Computed properties of TiCoPtGa (I-4m2)

The starting structure is a calculated one from the Alexandria database (agm005181253).

The geometry is from r2SCAN (our DFT code, 500 eV cutoff) under symmetry constraints. Single-point runs followed with the hybrid HSE06 (our DFT code). Values from PBEsol (our DFT code) and the machine-learned potential PET-OMat-S follow a separate relaxation.

Computing times, on virtual CPUs of a shared AMD EPYC server
Method | k-points | One run
r2SCAN (our DFT code) | 13×13×13 | 1.8 min on 1 CPU
r2SCAN (VASP) | 13×13×13 | not given
PBEsol (our DFT code) | 13×13×13 | 59 s on 1 CPU
SCAN+rVV10 (VASP) | 13×13×13 | not given
r2SCAN (our DFT code, second run) | 13×13×13 | 65 s on 1 CPU
HSE06 (our DFT code) | 12×12×12 | 3 min on 8 CPUs
PET-OMat-S | n/a | under 1 s on 1 CPU
One run is the wall time to compute the 4-atom cell from scratch, at fixed geometry with those k-points, plus any analysis of its bands, orbitals and charges, which differs between methods.

The properties listed below are for a state with no moment on Co. The Fermi velocity is from interpolated bands, which at times puts it 10 to 20% too low. HSE06 tends to make a metal's bands too wide and its moments too large, so a GGA is often nearer to measurement. The density of states is a broadened average over interpolated bands, and can be 20% or more from the value at the Fermi level itself.

The crystal is tetragonal (I-4m2). Its primitive cell in fractional coordinates:
a, b, c = 4.524, 4.524, 4.524 Å; α, β, γ = 129.2°, 129.2°, 74.68°
Ti 0 0 0
Co 0.25 0.75 0.5
Ga 0.5 0.5 0
Pt 0.75 0.25 0.5

Formation energy (eV/atom): r2SCAN gives −0.663, PBEsol gives −0.703, PET-OMat-S gives −0.664
Volume per atom (Å³): r2SCAN gives 13.54, PBEsol gives 13.35, PET-OMat-S gives 13.88
Bulk modulus (GPa): PBEsol gives 211, PET-OMat-S gives 181
Density of states at E_F (states/eV per atom): r2SCAN gives 0.29, HSE06 gives 0.09, PBEsol gives 0.45
Shear modulus (GPa): PBEsol gives 74, PET-OMat-S gives 63
Highest phonon at Γ (cm⁻¹): PBEsol gives 287, PET-OMat-S gives 263
Mean Fermi velocity (10⁵ m/s): r2SCAN gives 2.6, PBEsol gives 2.2

It has no band gap in r2SCAN, and the states at the Fermi level are mainly Co d and Ti d. It has none in HSE06 either.

At 0 K, PBEsol finds no imaginary vibration at the zone centre.